Relaxed structures: BaCrSb2

Hydrostatic pressure was applied to BaCrSb2. The atoms and the lattice relaxed at each pressure.

BaCrSb2 (I4/mmm), at 1.5 GPa, spin-polarized, relaxed in PBEsol (VASP):
{"group": "I4/mmm", "cell": {"a": 4.279, "c": 24.364}, "sites": [["Ba", "4e", 0, 0, 0.1157], ["Cr", "4d", 0, 0.5, 0.25], ["Sb", "4c", 0, 0.5, 0], ["Sb", "4e", 0, 0, 0.3164]]}

BaCrSb2 (I4/mmm), at 3 GPa, spin-polarized, relaxed in PBEsol (VASP):
{"group": "I4/mmm", "cell": {"a": 4.241, "c": 24.112}, "sites": [["Ba", "4e", 0, 0, 0.1155], ["Cr", "4d", 0, 0.5, 0.25], ["Sb", "4c", 0, 0.5, 0], ["Sb", "4e", 0, 0, 0.3171]]}

BaCrSb2 (I4/mmm), at 4.5 GPa, spin-polarized, relaxed in PBEsol (VASP):
{"group": "I4/mmm", "cell": {"a": 4.209, "c": 23.888}, "sites": [["Ba", "4e", 0, 0, 0.1154], ["Cr", "4d", 0, 0.5, 0.25], ["Sb", "4c", 0, 0.5, 0], ["Sb", "4e", 0, 0, 0.3177]]}

BaCrSb2 (I4/mmm), at 6 GPa, spin-polarized, relaxed in PBEsol (VASP):
{"group": "I4/mmm", "cell": {"a": 4.18, "c": 23.683}, "sites": [["Ba", "4e", 0, 0, 0.1153], ["Cr", "4d", 0, 0.5, 0.25], ["Sb", "4c", 0, 0.5, 0], ["Sb", "4e", 0, 0, 0.3183]]}
